NbSeBr2 (C2)

NbSeBr2 was derived from NbOBr2 (C2) by replacing O by Se.

Method
VASP relaxed the cell in HSE06+D3, with PBE PAW potentials (Se, Br, Nb_sv), a 520 eV cutoff, Gaussian smearing of 0.02 eV, 25% exact exchange screened at 0.2 1/Å, and energies, forces and stresses corrected to twice the k-points along each axis by r2SCAN's change. That geometry also served for r2SCAN+rVV10 (VASP) and TASK (GPAW). A copy was also relaxed with r2SCAN+D3(BJ) (VASP).

Computing times, on virtual CPUs of a shared Intel Xeon server
Method | k-points | One run
HSE06+D3 (VASP) | 4×2×4 | not given
r2SCAN+D3(BJ) (VASP) | 7×4×7 | not given
r2SCAN+rVV10 (VASP) | 7×4×7 | not given
TASK (GPAW) | 7×4×7 | 9.4 min on 4 CPUs
DD-r2SCANH (VASP) | 4×2×4 | not given
One run is the wall time to compute the 8-atom cell from scratch, at fixed geometry with those k-points, plus any analysis of its bands, orbitals and charges, which differs between methods. One run of DD-r2SCANH (VASP) leaves out the run for its permittivity. Semilocal runs correct the energies, forces and stresses of HSE06+D3 (VASP) for a coarse k-mesh, and a single run's time leaves them out.

The cell's proportions changed by 53% as it relaxed. The formation energy's elemental references include the Br2 molecule. HSE06+D3 (VASP): In tests on layered crystals, this functional mostly had a layer's own lattice within 1%, but put the layers 2 to 3% too far apart. TASK is a meta-GGA for band gaps, whose exchange depends strongly on the kinetic energy density, with LDA correlation. The HSE06+D3 k-mesh is coarse, which can put its gap about 0.05 eV off.

Structure
data_NbSeBr2
_symmetry_space_group_name_H-M 'C2'
_symmetry_Int_Tables_number 5
_cell_length_a 12.766
_cell_length_b 5.236
_cell_length_c 7.001
_cell_angle_alpha 90
_cell_angle_beta 106.78
_cell_angle_gamma 90
loop_
_atom_site_label
_atom_site_fract_x
_atom_site_fract_y
_atom_site_fract_z
Se1 0.4995 0.0401 0.2527
Br1 0.1415 0.0552 0.0742
Br2 0.1657 0.0445 0.5875
Nb1 0 0.9711 0.2838

Properties
Property | HSE06+D3 | r2SCAN+D3(BJ) | r2SCAN+rVV10 | TASK
Band gap (eV) | 1.71 | 1.09 | 1.17 | 1.37
Formation energy (eV/atom) | n/a | −1.032 | n/a | n/a
Volume per atom (Å³) | 28.00 | 27.37 | n/a | n/a

In HSE06+D3 the gap is direct; the valence edge is mainly Se p and Nb d; the conduction edge is mainly Nb d.

Stability
The machine-learned potential MACE-MPA-0+D3(BJ) relaxes the crystal into a higher symmetry, or very nearly so.